Relaxed structures: W2S3Se

Biaxial strain was applied to a sheet of W2S3Se in its plane. Positive strain is tensile. Only the atoms relaxed in the strained cells.

A sheet of W2S3Se, relaxed in PBE (VASP):
6
Lattice="3.2201 0 0 0 5.5712 0 0 0 16.3057" pbc="T T F"
Se 0 3.715 6.501
S 1.61 0.928 6.677
W 0 0.015 8.234
W 1.61 2.771 8.233
S 1.61 0.927 9.804
S 0 3.715 9.772

A sheet of W2S3Se, +1% biaxial strain in its plane, relaxed in PBE (VASP):
6
Lattice="3.2523 0 0 0 5.6269 0 0 0 16.3057" pbc="T T F"
Se 0 3.753 6.514
S 1.626 0.937 6.688
W 0 0.017 8.234
W 1.626 2.797 8.232
S 1.626 0.936 9.794
S 0 3.753 9.76

A sheet of W2S3Se, +2% biaxial strain in its plane, relaxed in PBE (VASP):
6
Lattice="3.2845 0 0 0 5.6826 0 0 0 16.3057" pbc="T T F"
Se 0 3.79 6.526
S 1.642 0.946 6.698
W 0 0.019 8.234
W 1.642 2.823 8.232
S 0 3.79 9.747
S 1.642 0.945 9.784

A sheet of W2S3Se, +4% biaxial strain in its plane, relaxed in PBE (VASP):
6
Lattice="3.3489 0 0 0 5.794 0 0 0 16.3057" pbc="T T F"
Se 0 3.864 6.549
S 1.674 0.965 6.717
W 0 0.022 8.234
W 1.674 2.875 8.232
S 0 3.865 9.724
S 1.674 0.963 9.766
